Relaxed structures: SnSi2Ge3

In SnSi2Ge3, every Sn atom was replaced by Zr or Pb. Each began in the structure of SnSi2Ge3, and the atoms and the lattice relaxed within its symmetry.

SnSi2Ge3 (I-4m2), relaxed in PBE (VASP):
{"group": "I-4m2", "cell": {"a": 4.088, "c": 17.477}, "sites": [["Ge", "2c", 0, 0.5, 0.25], ["Ge", "4f", 0, 0.5, 0.5943], ["Si", "4e", 0, 0, 0.1716], ["Sn", "2b", 0, 0, 0.5]]}

ZrSi2Ge3 (I-4m2), unstable to distortion according to a learned potential, relaxed in PBE (VASP):
{"group": "I-4m2", "cell": {"a": 4.007, "c": 18.209}, "sites": [["Ge", "2c", 0, 0.5, 0.25], ["Ge", "4f", 0, 0.5, 0.5976], ["Si", "4e", 0, 0, 0.1731], ["Zr", "2b", 0, 0, 0.5]]}

PbSi2Ge3 (I-4m2), relaxed in PBE (VASP):
{"group": "I-4m2", "cell": {"a": 4.117, "c": 17.863}, "sites": [["Ge", "2c", 0, 0.5, 0.25], ["Ge", "4f", 0, 0.5, 0.5983], ["Pb", "2b", 0, 0, 0.5], ["Si", "4e", 0, 0, 0.1734]]}

PbSi2Ge3 (I-4m2), held on the lattice of SnSi2Ge3, relaxed in PBE (VASP):
{"group": "I-4m2", "cell": {"a": 4.093, "c": 17.427}, "sites": [["Ge", "2c", 0, 0.5, 0.25], ["Ge", "4f", 0, 0.5, 0.5983], ["Pb", "2b", 0, 0, 0.5], ["Si", "4e", 0, 0, 0.1733]]}
